Ag2GeSTe2 (P3m1)

This crystal was derived from In2GeSTe2 (P3m1; itself made from InTe by substitution) by replacing In by Ag.

Our DFT code relaxed the cell in r2SCAN, with our DFT code's soft PAW datasets, plane waves to 500 eV, Gaussian smearing of 0.1 eV. That geometry also served for the hybrid M06-SX (VASP). A copy was also relaxed with PBEsol (our DFT code) and the machine-learned potential PET-OMat-S.

Computing times, on virtual CPUs of a shared AMD EPYC server
Method | k-points | One run
r2SCAN (our DFT code) | 10×10×4 | 73 s on 1 CPU
r2SCAN (VASP) | 10×10×4 | not given
PBEsol (our DFT code) | 10×10×4 | 42 s on 1 CPU
MGGAC (VASP) | 10×10×4 | not given
r2SCAN+SOC (our DFT code) | 10×10×4 | 66 s on 2 CPUs
M06-SX (VASP) | 8×8×4 | not given
HSE06 (our DFT code) | 8×8×3 | 56 s on 4 CPUs
PET-OMat-S | n/a | under 1 s on 1 CPU
One run is the wall time to compute the 6-atom cell from scratch, at fixed geometry with those k-points, plus any analysis of its bands, orbitals and charges, which differs between methods. M06-SX (VASP) takes its exact exchange from every second k-point along each axis.

A machine-learned potential finds that this structure, once disturbed, distorts and gains at least 33 meV per atom. The formation energy's elemental references include the S8 molecule. M06-SX tends to make a metal's bands too wide and its moments too large, so a GGA is often nearer to measurement. M06-SX is a screened hybrid meta-GGA of the Minnesota family, meant for both molecules and solids. The density of states is a broadened average over interpolated bands, and can be 20% or more from the value at the Fermi level itself.

The crystal is trigonal (P3m1). Its primitive cell in fractional coordinates:
a, b, c = 3.956, 3.956, 10.078 Å; α, β, γ = 90°, 90°, 120°
S 0.6667 0.3333 0.8379
Ge 0 0 0.9789
Ag 0.6667 0.3333 0.333
Ag 0.3333 0.6667 0.6901
Te 0.3333 0.6667 0.1496
Te 0 0 0.5104

Formation energy (eV/atom): r2SCAN gives −0.030, PBEsol gives −0.051, PET-OMat-S gives −0.041
Volume per atom (Å³): r2SCAN gives 22.77, PBEsol gives 21.82, PET-OMat-S gives 23.17
Density of states at E_F (states/eV per atom): r2SCAN gives 0.61, PBEsol gives 0.59, M06-SX gives 0.44
Highest phonon at Γ (cm⁻¹): PBEsol gives 200, PET-OMat-S gives 197

It has no band gap in r2SCAN. It has none in M06-SX or HSE06 either.

At 0 K, PBEsol finds it unstable, with imaginary vibration at the zone centre (down to 28i cm⁻¹).